Relaxed structures: HfSnSe2Te2

A uniaxial stress strained a sheet of HfSnSe2Te2 in its plane, at right angles to a shortest lattice vector. Positive strain is tensile. The atoms and the rest of the lattice relaxed, so that the only stress is the imposed one.

A sheet of HfSnSe2Te2, +1% uniaxial strain in its plane, at right angles to a shortest lattice vector, relaxed in PBE (Quantum ESPRESSO):
6
Lattice="7.0944 0 0 0 3.8636 0 0 0 16.3766" pbc="T T F"
Te 5.585 1.932 6.494
Te 2.574 0 6.553
Sn 0.076 0 8.127
Hf 3.543 1.932 8.616
Se 1.189 1.932 9.804
Se 4.768 0 9.906

A sheet of HfSnSe2Te2, +2% uniaxial strain in its plane, at right angles to a shortest lattice vector, relaxed in PBE (Quantum ESPRESSO):
6
Lattice="7.1646 0 0 0 3.8551 0 0 0 16.3766" pbc="T T F"
Te 5.636 1.928 6.512
Te 2.602 0 6.553
Sn 0.095 0 8.112
Hf 3.576 1.928 8.623
Se 1.2 1.928 9.794
Se 4.803 0 9.906

A sheet of HfSnSe2Te2, +4% uniaxial strain in its plane, at right angles to a shortest lattice vector, relaxed in PBE (Quantum ESPRESSO):
6
Lattice="7.3051 0 0 0 3.8539 0 0 0 16.3766" pbc="T T F"
Te 2.712 0 6.514
Te 5.787 1.927 6.618
Sn 0.259 0 7.975
Hf 3.644 1.927 8.66
Se 1.168 1.927 9.723
Se 4.694 0 10.01

A sheet of HfSnSe2Te2, +4% uniaxial strain in its plane, at right angles to a shortest lattice vector, other dimensions held, relaxed in PBE (Quantum ESPRESSO):
6
Lattice="7.3051 0 0 0 3.8749 0 0 0 16.3766" pbc="T T F"
Te 2.717 0 6.518
Te 5.788 1.937 6.622
Sn 0.261 0 7.972
Hf 3.644 1.937 8.662
Se 1.168 1.937 9.718
Se 4.685 0 10.009
